Relaxed structures: AgSO4

In AgSO4, every Ag atom was replaced by Cu or Au. Each began in the structure of AgSO4, and the atoms and the lattice relaxed within its symmetry.

AgSO4 (I-4), relaxed in vdW-DF-cx+U (VASP):
{"group": "I-4", "cell": {"a": 5.884, "c": 4.632}, "sites": [["Ag", "2a", 0, 0, 0], ["O", "8g", 0.1354, 0.66, 0.0682], ["S", "2c", 0, 0.5, 0.25]]}

AgSO4 (I-4), relaxed in r2SCAN+D4 (our DFT code):
{"group": "I-4", "cell": {"a": 5.872, "c": 4.562}, "sites": [["Ag", "2a", 0, 0, 0], ["O", "8g", 0.135, 0.6587, 0.0664], ["S", "2c", 0, 0.5, 0.25]]}

CuSO4 (I-4), spin-polarized, relaxed in PBEsol (our DFT code):
{"group": "I-4", "cell": {"a": 5.506, "c": 5.178}, "sites": [["Cu", "2a", 0, 0, 0], ["O", "8g", 0.1278, 0.3161, 0.9118], ["S", "2d", 0, 0.5, 0.75]]}

CuSO4 (I-4), spin-polarized, relaxed in vdW-DF-cx+U (VASP):
{"group": "I-4", "cell": {"a": 5.509, "c": 4.978}, "sites": [["Cu", "2a", 0, 0, 0], ["O", "8g", 0.1301, 0.3184, 0.9192], ["S", "2d", 0, 0.5, 0.75]]}

CuSO4 (I-4), spin-polarized, relaxed in r2SCAN+D4 (our DFT code):
{"group": "I-4", "cell": {"a": 5.544, "c": 4.808}, "sites": [["Cu", "2a", 0, 0, 0], ["O", "8g", 0.1249, 0.3191, 0.925], ["S", "2d", 0, 0.5, 0.75]]}

CuSO4 (I-4), spin-polarized, relaxed in HSE06 (our DFT code):
{"group": "I-4", "cell": {"a": 5.564, "c": 5.249}, "sites": [["Cu", "2a", 0, 0, 0], ["O", "8g", 0.1177, 0.3163, 0.9094], ["S", "2d", 0, 0.5, 0.75]]}

AuSO4 (I-4), relaxed in PBEsol (our DFT code):
{"group": "I-4", "cell": {"a": 5.978, "c": 4.574}, "sites": [["Au", "2a", 0, 0, 0], ["O", "8g", 0.1231, 0.665, 0.0642], ["S", "2c", 0, 0.5, 0.25]]}

AuSO4 (I-4), relaxed in vdW-DF-cx+U (VASP):
{"group": "I-4", "cell": {"a": 5.999, "c": 4.393}, "sites": [["Au", "2a", 0, 0, 0], ["O", "8g", 0.1247, 0.663, 0.0562], ["S", "2c", 0, 0.5, 0.25]]}

AuSO4 (I-4), relaxed in r2SCAN+D4 (our DFT code):
{"group": "I-4", "cell": {"a": 5.992, "c": 4.361}, "sites": [["Au", "2a", 0, 0, 0], ["O", "8g", 0.1231, 0.6624, 0.0561], ["S", "2c", 0, 0.5, 0.25]]}

AuSO4 (I-4), relaxed in HSE06 (our DFT code):
{"group": "I-4", "cell": {"a": 5.99, "c": 4.707}, "sites": [["Au", "2a", 0, 0, 0], ["O", "8g", 0.1199, 0.6636, 0.0708], ["S", "2c", 0, 0.5, 0.25]]}

CuSO4 (I-4), held on the lattice of AgSO4, spin-polarized, relaxed in r2SCAN (our DFT code):
{"group": "I-4", "cell": {"a": 5.892, "c": 4.683}, "sites": [["Cu", "2a", 0, 0, 0], ["O", "8g", 0.0915, 0.6858, 0.0694], ["S", "2c", 0, 0.5, 0.25]]}

CuSO4 (I-4), held on the lattice of AgSO4, spin-polarized, relaxed in PBEsol (our DFT code):
{"group": "I-4", "cell": {"a": 5.869, "c": 4.855}, "sites": [["Cu", "2a", 0, 0, 0], ["O", "8g", 0.0941, 0.3127, 0.9243], ["S", "2d", 0, 0.5, 0.75]]}

CuSO4 (I-4), held on the lattice of AgSO4, spin-polarized, relaxed in vdW-DF-cx+U (VASP):
{"group": "I-4", "cell": {"a": 5.884, "c": 4.631}, "sites": [["Cu", "2a", 0, 0, 0], ["O", "8g", 0.0956, 0.6858, 0.067], ["S", "2c", 0, 0.5, 0.25]]}

CuSO4 (I-4), held on the lattice of AgSO4, spin-polarized, relaxed in r2SCAN+D4 (our DFT code):
{"group": "I-4", "cell": {"a": 5.872, "c": 4.561}, "sites": [["Cu", "2a", 0, 0, 0], ["O", "8g", 0.0938, 0.6853, 0.0647], ["S", "2c", 0, 0.5, 0.25]]}

CuSO4 (I-4), held on the lattice of AgSO4, spin-polarized, relaxed in HSE06 (our DFT code):
{"group": "I-4", "cell": {"a": 5.907, "c": 4.957}, "sites": [["Cu", "2a", 0, 0, 0], ["O", "8g", 0.0841, 0.3132, 0.9202], ["S", "2d", 0, 0.5, 0.75]]}
